Relaxed structures: TiRe

Films of TiRe with (010) faces were cut to different thicknesses. Each has the bulk's composition, and bare surfaces. Indices refer to the conventional cell of the ordered crystal (Cmmm). On the cubic axes of the simpler crystal in which Ti and Re aren't told apart, (010) is of the type {110}. The in-plane lattice was held at the bulk's, and all atoms relaxed.

The (010) surface of TiRe (Cmmm), 4.6 Å film, relaxed in PBE (GPAW):
4
Lattice="4.3175 0 0 0 3.1024 0 0 0 15.2784" pbc="T T F"
Ti 2.159 0 6.474
Re 0 1.551 6.639
Re 0 0 8.64
Ti 2.159 1.551 8.804

The (010) surface of TiRe (Cmmm), 9.1 Å film, relaxed in PBE (GPAW):
8
Lattice="4.3175 0 0 0 3.1024 0 0 0 19.8353" pbc="T T F"
Ti 2.159 0 6.408
Re 0 1.551 6.679
Ti 2.159 1.551 8.749
Re 0 0 8.784
Ti 2.159 0 11.087
Re 0 1.551 11.051
Re 0 0 13.156
Ti 2.159 1.551 13.427

The (010) surface of TiRe (Cmmm), 13.7 Å film, relaxed in PBE (GPAW):
12
Lattice="4.3175 0 0 0 3.1024 0 0 0 24.3922" pbc="T T F"
Ti 2.159 0 6.404
Re 0 1.551 6.672
Re 0 0 8.786
Ti 2.159 1.551 8.755
Ti 2.159 0 11.065
Re 0 1.551 11.076
Re 0 0 13.316
Ti 2.159 1.551 13.327
Ti 2.159 0 15.637
Re 0 1.551 15.606
Re 0 0 17.72
Ti 2.159 1.551 17.988

The (010) surface of TiRe (Cmmm), 18.2 Å film, relaxed in PBE (GPAW):
16
Lattice="4.3175 0 0 0 3.1024 0 0 0 28.9491" pbc="T T F"
Ti 2.159 0 6.407
Re 0 1.551 6.672
Re 0 0 8.789
Ti 2.159 1.551 8.752
Ti 2.159 0 11.064
Re 0 1.551 11.07
Re 0 0 13.319
Ti 2.159 1.551 13.336
Ti 2.159 0 15.613
Re 0 1.551 15.63
Re 0 0 17.879
Ti 2.159 1.551 17.885
Ti 2.159 0 20.197
Re 0 1.551 20.16
Re 0 0 22.278
Ti 2.159 1.551 22.542
